Relaxed structures: Ir2PtNiSi4

In Ir2PtNiSi4, one Ir atom in 8 (next to 2 Ir, 2 Ni and 6 Si) was replaced by Zn, Ru or Au. All runs used one cell of 32 atoms, in which the atoms and the lattice relaxed.

Ir2PtNiSi4 (Pm), relaxed in PBEsol (VASP):
{"group": "Pm", "cell": {"a": 5.317, "b": 3.492, "c": 5.985, "beta": 90.35}, "sites": [["Ir", "1a", 0.5017, 0, 0.3036], ["Ir", "1b", 0.4963, 0.5, 0.7013], ["Ni", "1b", 0.9963, 0.5, 0.795], ["Pt", "1a", 0.004, 0, 0.192], ["Si", "1a", 0.1839, 0, 0.5915], ["Si", "1a", 0.6759, 0, 0.9183], ["Si", "1b", 0.3265, 0.5, 0.0726], ["Si", "1b", 0.8154, 0.5, 0.4258]]}

Ir2PtNiSi4 (Pm), relaxed in r2SCAN (VASP):
{"group": "Pm", "cell": {"a": 5.338, "b": 3.498, "c": 6.018, "beta": 90.45}, "sites": [["Ir", "1a", 0.5, 0, 0.3026], ["Ir", "1b", 0.4986, 0.5, 0.7035], ["Ni", "1b", 0.9994, 0.5, 0.7917], ["Pt", "1a", 0.0018, 0, 0.1931], ["Si", "1a", 0.1851, 0, 0.5889], ["Si", "1a", 0.6739, 0, 0.9207], ["Si", "1b", 0.3265, 0.5, 0.0722], ["Si", "1b", 0.8147, 0.5, 0.4271]]}

Zn substituting for Ir (next to 2 Ir, 2 Ni and 6 Si) in Ir2PtNiSi4 (Pm), 1 in 8, relaxed in PBEsol (VASP):
32
Lattice="-5.38 0 5.9598 5.385 0 5.9649 -5.3825 6.9025 -0.0025" pbc="T T T"
Ir -2.691 1.726 1.79
Ir -2.719 5.239 1.762
Si -4.378 3.438 2.43
Si -4.487 6.826 2.47
Si -0.923 1.726 3.399
Si -6.438 5.147 3.413
Si -1.056 5.206 3.416
Ir -2.669 0.063 4.141
Ir 2.711 0.159 4.084
Ir -2.669 3.388 4.141
Pt 0.046 3.516 4.834
Pt -5.336 6.838 4.832
Pt -5.359 3.525 4.864
Si -8.938 5.154 5.456
Si -3.556 5.2 5.458
Si -3.699 1.726 5.56
Si 1.705 1.726 5.597
Si -1.704 0.024 6.421
Si -1.704 3.427 6.421
Si 3.645 0.001 6.46
Si -7.12 3.45 6.455
Ni -5.358 1.726 7.196
Ni -0.051 1.726 7.166
Ni -0.017 5.134 7.166
Ni -5.4 5.219 7.163
Ir -2.717 5.115 7.725
Zn -2.795 1.726 7.876
Si 1.007 0.013 8.395
Si -4.485 3.527 8.432
Si -0.86 1.726 9.396
Ir -2.669 3.293 10.044
Pt -5.356 6.829 10.827

Ru substituting for Ir (next to 2 Ir, 2 Ni and 6 Si) in Ir2PtNiSi4 (Pm), 1 in 8, relaxed in PBEsol (VASP):
32
Lattice="-5.3076 0 6.0051 5.3445 0 6.039 -5.326 6.9129 -0.0169" pbc="T T T"
Ir -2.682 1.728 1.783
Ir -2.672 5.249 1.786
Si -4.324 3.469 2.445
Si 0.985 0.03 2.479
Si -0.982 1.728 3.437
Si -6.295 5.181 3.428
Si -0.969 5.188 3.445
Ir -2.642 0.003 4.172
Ir -2.642 3.453 4.172
Ir -2.643 6.897 4.21
Pt -5.293 3.444 4.842
Pt 0.036 0.003 4.854
Pt 0.036 3.454 4.854
Si -3.562 1.728 5.614
Si 1.772 1.728 5.598
Si -8.9 5.205 5.569
Si -3.574 5.164 5.586
Si -1.697 0.056 6.485
Si -1.697 3.401 6.485
Si -7.038 3.48 6.495
Si -1.712 6.889 6.511
Ni -5.346 1.728 7.243
Ni -5.32 5.177 7.246
Ni 0.012 1.728 7.256
Ni 0.006 5.193 7.263
Ru -2.669 1.728 7.829
Ir -2.654 5.12 7.808
Si -4.323 3.426 8.484
Si -4.305 6.9 8.467
Si -0.975 1.728 9.452
Ir -2.625 3.472 10.232
Pt 0.051 0.013 10.881

Au substituting for Ir (next to 2 Ir, 2 Ni and 6 Si) in Ir2PtNiSi4 (Pm), 1 in 8, relaxed in PBEsol (VASP):
32
Lattice="-5.3483 0 5.9561 5.3692 0 5.9754 -5.3588 6.9951 -0.0096" pbc="T T T"
Ir -2.686 1.749 1.794
Ir -2.704 5.265 1.776
Si -4.367 3.482 2.423
Si -4.435 6.935 2.458
Si -0.936 1.749 3.406
Si -6.377 5.232 3.415
Si -1.018 5.261 3.425
Ir -2.66 0.037 4.146
Ir 2.699 0.056 4.141
Ir -2.66 3.461 4.146
Pt 0.044 3.523 4.828
Pt -5.315 6.969 4.819
Pt -5.332 3.553 4.854
Si -3.69 1.749 5.476
Si -8.927 5.235 5.481
Si -3.568 5.257 5.491
Si 1.745 1.749 5.565
Si -1.688 3.553 6.419
Si -7.047 6.94 6.409
Si 3.626 0.006 6.476
Si -7.092 3.492 6.456
Ni -5.342 1.749 7.166
Ni -0.015 1.749 7.162
Ni -0.007 5.217 7.178
Ni -5.366 5.276 7.169
Ir -2.694 5.228 7.741
Au -2.684 1.749 7.77
Si 1.002 0.016 8.398
Si -4.424 3.558 8.424
Si -0.885 1.749 9.448
Ir -2.649 3.441 10.097
Pt -5.322 6.94 10.819

Au substituting for Ir (next to 2 Ir, 2 Ni and 6 Si) in Ir2PtNiSi4 (Pm), 1 in 8, relaxed in r2SCAN (VASP):
32
Lattice="-5.366 0 5.9867 5.397 0 6.015 -5.3815 7.0044 -0.0141" pbc="T T T"
Ir -2.681 1.751 1.787
Ir -2.704 5.272 1.77
Si -4.377 3.482 2.45
Si -4.445 6.944 2.486
Si -0.937 1.751 3.415
Si -6.408 5.239 3.42
Si -1.026 5.268 3.434
Ir -2.677 0.046 4.174
Ir 2.705 0.055 4.172
Ir -2.677 3.456 4.174
Pt 0.036 3.535 4.85
Pt -5.345 6.972 4.836
Pt -5.363 3.558 4.873
Si -3.71 1.751 5.515
Si -8.959 5.246 5.506
Si -3.578 5.26 5.52
Si 1.757 1.751 5.601
Si -1.698 3.562 6.438
Si -7.079 6.945 6.424
Si 3.632 0.006 6.499
Si -7.131 3.496 6.471
Ni -5.341 1.751 7.224
Ni 0.014 1.751 7.223
Ni 0.014 5.222 7.242
Ni -5.368 5.285 7.228
Au -2.669 1.751 7.8
Ir -2.688 5.235 7.77
Si 1.02 0.02 8.465
Si -4.43 3.563 8.487
Si -0.882 1.751 9.498
Ir -2.661 3.447 10.159
Pt -5.348 6.948 10.874
